Computed properties of Hf4W (I4/m)

Hf4W was derived from Ti4Mo (I4/m) by replacing Mo by W, then replacing Ti by Hf.

r2SCAN: meta-GGA DFT (our DFT code), gave the structure
HSE06: hybrid DFT (our DFT code), relaxed for itself
PBEsol: plane-wave DFT (our DFT code), relaxed for itself
PET-OMat-S: machine-learned potential, relaxed for itself

Computing times, on virtual CPUs of a shared AMD EPYC server
Method | k-points | One run
r2SCAN (our DFT code) | 12×12×12 | 2.3 min on 1 CPU
r2SCAN (VASP) | 12×12×12 | not given
PBEsol (our DFT code) | 12×12×12 | 94 s on 1 CPU
r2SCAN+rVV10 (our DFT code) | 12×12×12 | 97 s on 1 CPU
HSEsol (our DFT code) | 10×10×10 | 51 s on 16 CPUs
HSE06 (our DFT code) | 10×10×10 | 57 s on 16 CPUs
PET-OMat-S | n/a | under 1 s on 1 CPU
One run is the wall time to compute the 5-atom cell from scratch, at fixed geometry with those k-points, plus any analysis of its bands, orbitals and charges, which differs between methods.

HSE06 tends to make a metal's bands too wide and its moments too large, so a GGA is often nearer to measurement. The density of states is a broadened average over interpolated bands, and can be 20% or more from the value at the Fermi level itself.

The crystal is tetragonal (I4/m). Its primitive cell in POSCAR format:
Hf4W
1.0
-3.9179 3.9179 1.7049
3.9179 -3.9179 1.7049
3.9179 3.9179 -1.7049
Hf W
4 1
Direct
0.2269 0.4109 0.6378
0.7731 0.5891 0.3622
0.5891 0.2269 0.816
0.4109 0.7731 0.184
0 0 0

Property | r2SCAN | HSE06 | PBEsol | PET-OMat-S
Formation energy (eV/atom) | 0.083 | 0.120 | 0.064 | 0.084
Volume per atom (Å³) | 20.94 | 21.44 | 20.20 | 21.11
Bulk modulus (GPa) | n/a | n/a | 119 | 98
Density of states at E_F (states/eV per atom) | 1.16 | 0.89 | 1.22 | n/a
Shear modulus (GPa) | n/a | n/a | 52 | 31
Debye temperature from elasticity (K) | n/a | n/a | 228 | 179
Highest phonon at Γ (cm⁻¹) | 160 | n/a | 157 | 138

It has no band gap in r2SCAN, and the states at the Fermi level are mainly Hf d. It has none in HSEsol or HSE06 either.

At 0 K, r2SCAN finds no imaginary vibration at the zone centre. In r2SCAN it is unstable against its elements.